Relaxed structures: HfZrAg

Films of HfZrAg were cut with (110) or (101) faces. Each has the bulk's composition, and bare surfaces. The in-plane lattice was held at the bulk's, and all atoms relaxed.

HfZrAg (P4/mmm), relaxed in r2SCAN+SOC:
{"group": "P4/mmm", "cell": {"a": 3.236, "c": 11.943}, "sites": [["Ag", "1a", 0, 0, 0], ["Ag", "1d", 0.5, 0.5, 0.5], ["Hf", "2g", 0, 0, 0.3391], ["Zr", "2h", 0.5, 0.5, 0.1664]]}

The (110) surface of HfZrAg (P4/mmm), 9.0 Å film, relaxed in r2SCAN+SOC:
24
Lattice="11.9422 0 0 0 4.5764 0 0 0 19.7872" pbc="T T F"
Zr 1.997 0 6.5
Zr 9.945 0 6.5
Ag 5.971 0 6.613
Ag 0 2.288 6.603
Hf 4.117 2.288 6.596
Hf 7.825 2.288 6.596
Ag 0 0 8.705
Hf 4.016 0 8.734
Hf 7.926 0 8.734
Zr 1.976 2.288 8.715
Zr 9.966 2.288 8.715
Ag 5.971 2.288 8.809
Ag 5.971 0 10.978
Zr 1.976 0 11.073
Zr 9.966 0 11.073
Ag 0 2.288 11.082
Hf 4.016 2.288 11.054
Hf 7.926 2.288 11.054
Ag 0 0 13.185
Hf 4.117 0 13.191
Hf 7.825 0 13.191
Ag 5.971 2.288 13.174
Zr 1.997 2.288 13.288
Zr 9.945 2.288 13.288
